Relaxed structures: La2IrPd

Films of La2IrPd with (110) faces were cut to different thicknesses. Each has the bulk's composition, and bare surfaces. The in-plane lattice was held at the bulk's, and all atoms relaxed.

The (110) surface of La2IrPd (P4/mmm), 5.0 Å film, relaxed in r2SCAN:
8
Lattice="7.299 0 0 0 5.1169 0 0 0 15.5196" pbc="T T F"
La 1.715 2.558 6.413
La 5.584 2.558 6.413
Ir 0 0 6.906
Pd 3.65 0 6.961
Ir 0 2.558 8.613
Pd 3.65 2.558 8.559
La 1.715 0 9.107
La 5.584 0 9.107

The (110) surface of La2IrPd (P4/mmm), 5.0 Å film, relaxed in PBEsol:
8
Lattice="7.198 0 0 0 5.0477 0 0 0 15.5196" pbc="T T F"
La 1.7 2.524 6.413
La 5.498 2.524 6.413
Ir 0 0 6.913
Pd 3.599 0 6.966
Ir 0 2.524 8.607
Pd 3.599 2.524 8.554
La 1.7 0 9.106
La 5.498 0 9.106

The (110) surface of La2IrPd (P4/mmm), 7.6 Å film, relaxed in r2SCAN:
12
Lattice="7.299 0 0 0 5.1169 0 0 0 18.0392" pbc="T T F"
La 1.706 2.558 6.444
La 5.593 2.558 6.444
Ir 0 0 6.733
Pd 3.65 0 6.72
La 1.76 0 9.02
La 5.539 0 9.02
Ir 0 2.558 9.02
Pd 3.65 2.558 9.02
Ir 0 0 11.306
Pd 3.65 0 11.319
La 1.706 2.558 11.595
La 5.593 2.558 11.595

The (110) surface of La2IrPd (P4/mmm), 7.6 Å film, relaxed in PBEsol:
12
Lattice="7.198 0 0 0 5.0477 0 0 0 18.0392" pbc="T T F"
La 1.692 2.524 6.472
La 5.506 2.524 6.472
Pd 3.599 0 6.747
Ir 0 0 6.759
La 1.745 0 9.02
La 5.453 0 9.02
Ir 0 2.524 9.02
Pd 3.599 2.524 9.02
Ir 0 0 11.28
Pd 3.599 0 11.292
La 1.692 2.524 11.567
La 5.506 2.524 11.567

The (110) surface of La2IrPd (P4/mmm), 10.1 Å film, relaxed in r2SCAN:
16
Lattice="7.299 0 0 0 5.1169 0 0 0 20.5587" pbc="T T F"
La 1.703 2.558 6.36
La 5.596 2.558 6.36
Ir 0 0 6.792
Pd 3.65 0 6.826
Ir 0 2.558 8.666
Pd 3.65 2.558 8.653
La 1.73 0 9.049
La 5.569 0 9.049
La 1.73 2.558 11.509
La 5.569 2.558 11.509
Ir 0 0 11.893
Pd 3.65 0 11.906
Pd 3.65 2.558 13.733
Ir 0 2.558 13.767
La 1.703 0 14.199
La 5.596 0 14.199

The (110) surface of La2IrPd (P4/mmm), 10.1 Å film, relaxed in PBEsol:
16
Lattice="7.198 0 0 0 5.0477 0 0 0 20.5587" pbc="T T F"
La 1.691 2.524 6.397
La 5.507 2.524 6.397
Ir 0 0 6.839
Pd 3.599 0 6.879
Ir 0 2.524 8.684
Pd 3.599 2.524 8.662
La 1.713 0 9.09
La 5.485 0 9.09
La 1.713 2.524 11.468
La 5.485 2.524 11.468
Ir 0 0 11.875
Pd 3.599 0 11.897
Ir 0 2.524 13.719
Pd 3.599 2.524 13.68
La 1.691 0 14.162
La 5.507 0 14.162
